Computed properties of Ti3HfO (Pm-3m)

Ti3HfO was modelled from Ti3SnO (Pm-3m) by replacing Sn by Pb, then replacing Pb by Hf.

Our DFT code relaxed the cell in r2SCAN, with our DFT code's soft PAW datasets, plane waves to 500 eV, Gaussian smearing of 0.1 eV. A copy was also relaxed with the hybrid HSE06 (our DFT code), PBEsol (our DFT code) and the machine-learned potential SevenNet-0.

Computing times, on virtual CPUs of a shared AMD EPYC server
Method | k-points | One run
r2SCAN (our DFT code) | 9×9×9 | 18 s on 1 CPU
r2SCAN (VASP) | 9×9×9 | not given
PBEsol (our DFT code) | 9×9×9 | 11 s on 1 CPU
r2SCAN+SOC (VASP) | 9×9×9 | not given
r2SCAN+rVV10 (our DFT code) | 9×9×9 | 11 s on 1 CPU
TM (VASP) | 9×9×9 | not given
HSE06 (our DFT code) | 7×7×7 | 37 s on 2 CPUs
SevenNet-0 | n/a | under 1 s on 1 CPU
PBEsol+DMFT (w2dynamics) | 16×16×16 | not given
One run is the wall time to compute the 5-atom cell from scratch, at fixed geometry with those k-points, plus any analysis of its bands, orbitals and charges, which differs between methods. DMFT's k-points and times are for primitive cells, which can have fewer atoms, and one run covers its bands and all the iterations of its loop.

HSE06 tends to make a metal's bands too wide and its moments too large, so a GGA is often nearer to measurement. The density of states is a broadened average over interpolated bands, and can be 20% or more from the value at the Fermi level itself.

The crystal is cubic (Pm-3m). Its primitive cell in extended XYZ format, in Å:
5
Lattice="4.2224 0 0 0 4.2224 0 0 0 4.2224" pbc="T T T"
O 2.111 2.111 2.111
Ti 0 2.111 2.111
Ti 2.111 0 2.111
Ti 2.111 2.111 0
Hf 0 0 0

At 0 K, PBEsol finds no imaginary vibration at the zone centre, though SevenNet-0 finds it unstable, with imaginary vibration in a supercell of 40 atoms (down to 122i cm⁻¹).

Property | r2SCAN | HSE06 | PBEsol | SevenNet-0
Formation energy (eV/atom) | −1.146 | −1.075 | −1.143 | −1.131
Volume per atom (Å³) | 15.06 | 15.02 | 14.61 | 15.33
Bulk modulus (GPa) | 150 | 154 | 156 | 172
Density of states at E_F (states/eV per atom) | 0.68 | 0.47 | 0.78 | n/a
Shear modulus (GPa) | 81 | 88 | 81 | 19
Debye temperature from elasticity (K) | 442 | 460 | 440 | 219
Highest phonon at Γ (cm⁻¹) | n/a | 490 | 518 | 211

It has no band gap in r2SCAN, and the states at the Fermi level are mainly Ti d. It has none in HSE06 either. Dynamical mean-field theory (PBEsol+DMFT in w2dynamics; U = 4.6 eV and J = 0.57 eV on Ti d; a static U of 8 eV on O p) describes the paramagnet at 600 K. Such results depend on U and J, and some true Mott insulators stay metals. The paramagnet is a Fermi liquid. It has a mass enhancement of 1.2 and no large unscreened d moment.